Relaxed structures: Ti3MoN2

Films of Ti3MoN2 with (100) faces were cut to different thicknesses. Each has the bulk's composition, and bare surfaces. Indices refer to the conventional cell of the ordered crystal (Imm2). On the tetragonal axes of the simpler crystal in which Ti and Mo aren't told apart, (100) is of the type {100}. The in-plane lattice was held at the bulk's, and all atoms relaxed.

Ti3MoN2 (Imm2), relaxed in LDA (VASP):
{"group": "Imm2", "cell": {"a": 4.11, "b": 4.115, "c": 8.471}, "sites": [["Mo", "2a", 0, 0, 0.7648], ["N", "2a", 0, 0, 0.0045], ["N", "2b", 0, 0.5, 0.2473], ["Ti", "2a", 0, 0, 0.2359], ["Ti", "2b", 0, 0.5, 0.0106], ["Ti", "2b", 0, 0.5, 0.4869]]}

The (100) surface of Ti3MoN2 (Imm2), 4.1 Å film, relaxed in LDA (VASP):
12
Lattice="4.1148 0 0 0 8.4706 0 0 0 15.0552" pbc="T T F"
N 2.057 4.219 6.247
N 0 6.366 6.217
Ti 0 4.355 6.46
Ti 2.057 6.183 6.52
Ti 0 8.382 6.667
Mo 2.057 2.26 6.757
Mo 0 6.495 8.298
Ti 2.057 4.147 8.388
Ti 0 1.948 8.536
Ti 2.057 0.119 8.595
N 2.057 2.131 8.838
N 0 8.454 8.808

The (100) surface of Ti3MoN2 (Imm2), 6.2 Å film, relaxed in LDA (VASP):
18
Lattice="4.1148 0 0 0 8.4706 0 0 0 17.1103" pbc="T T F"
N 2.057 4.276 6.359
N 0 6.384 6.374
Mo 2.057 2.305 6.631
Ti 0 4.371 6.59
Ti 0 8.361 6.58
Ti 2.057 6.202 6.657
Ti 2.057 0.024 8.555
Ti 0 1.984 8.555
N 2.057 2.054 8.555
Ti 2.057 4.114 8.555
Mo 0 6.399 8.555
N 0 8.45 8.555
Mo 2.057 2.305 10.479
Ti 0 4.371 10.52
Ti 2.057 6.202 10.453
Ti 0 8.361 10.53
N 0 6.384 10.736
N 2.057 4.276 10.751

The (100) surface of Ti3MoN2 (Imm2), 8.2 Å film, relaxed in LDA (VASP):
24
Lattice="4.1148 0 0 0 8.4706 0 0 0 19.1655" pbc="T T F"
N 0 6.405 6.331
N 2.057 4.269 6.352
Ti 0 4.383 6.591
Ti 2.057 6.218 6.613
Ti 0 8.391 6.588
Mo 2.057 2.29 6.667
Ti 2.057 4.129 8.544
Mo 0 6.422 8.51
Ti 2.057 0.041 8.584
Ti 0 1.981 8.598
N 2.057 2.062 8.616
N 0 8.467 8.57
N 0 6.298 10.549
N 2.057 4.231 10.596
Ti 0 4.277 10.582
Ti 2.057 6.217 10.568
Ti 0 8.364 10.621
Mo 2.057 2.187 10.656
Mo 0 6.525 12.499
Ti 2.057 0.147 12.574
Ti 0 1.983 12.553
Ti 2.057 4.156 12.577
N 0 0.033 12.813
N 2.057 2.17 12.834
